Monoclinic Cu2As2SeS from first principles

This crystal was built from AuAsS (Pca21) by replacing 50% of the S by Se in an ordered pattern, then replacing Au by Cu.

How was it computed?
VASP relaxed the cell in r2SCAN+D3(BJ), with PBE PAW potentials (S, Cu, As, Se), a 500 eV cutoff, Gaussian smearing of 0.1 eV. A copy was also relaxed with rev-vdW-DF2 (VASP).

Computing times, on virtual CPUs of a shared Intel Xeon server
Method | k-points | One run
r2SCAN+D3(BJ) (VASP) | 4×5×5 | not given
r2SCAN+D3(BJ) (GPAW) | 4×5×5 | 8.1 min on 8 CPUs
rev-vdW-DF2 (VASP) | 4×5×5 | not given
HSE06+D3(BJ) (VASP) | 2×3×3 | not given
PBEsol+DMFT (w2dynamics) | 6×6×6 | not given
One run is the wall time to compute the 12-atom cell from scratch, at fixed geometry with those k-points, plus any analysis of its bands, orbitals and charges, which differs between methods. DMFT's k-points and times are for primitive cells, which can have fewer atoms, and one run covers its bands and all the iterations of its loop.

The cell's proportions changed by 38% as it relaxed. The formation energy's elemental references include the S8 molecule. The density of states is a broadened average over interpolated bands, and can be 20% or more from the value at the Fermi level itself.

Where are the atoms?
data_Cu2As2SeS
_symmetry_space_group_name_H-M 'Pc'
_symmetry_Int_Tables_number 7
_cell_length_a 5.888
_cell_length_b 5.984
_cell_length_c 5.89
_cell_angle_alpha 90
_cell_angle_beta 90.08
_cell_angle_gamma 90
loop_
_atom_site_label
_atom_site_fract_x
_atom_site_fract_y
_atom_site_fract_z
Se1 0.8855 0.6393 0.1106
S1 0.3898 0.6431 0.3941
As1 0.6056 0.1351 0.1109
As2 0.1163 0.1257 0.3817
Cu1 0.0022 0.7464 0.4991
Cu2 0.4887 0.7389 0.0036

What does the calculation predict?
Property | Method and value
Formation energy (eV/atom) | r2SCAN+D3(BJ) gives −0.101, rev-vdW-DF2 gives −0.097
Volume per atom (Å³) | r2SCAN+D3(BJ) gives 17.29, rev-vdW-DF2 gives 17.72
Density of states within 0.4 eV of E_F (states/eV per atom) | r2SCAN+D3(BJ) gives 0.42, rev-vdW-DF2 gives 0.45

It has no band gap in r2SCAN+D3(BJ), and the states at the Fermi level are mainly As p and Cu d. Dynamical mean-field theory (PBEsol+DMFT in w2dynamics; U = 9.4 eV and J = 0.98 eV on Cu d; a static U of 2 eV on As p and 3 eV on S p and 3 eV on Se p) describes the paramagnet at 600 K. Such results depend on U and J, and some true Mott insulators stay metals. The paramagnet is a Fermi liquid. It has a mass enhancement of 1.0 and no large unscreened d moment.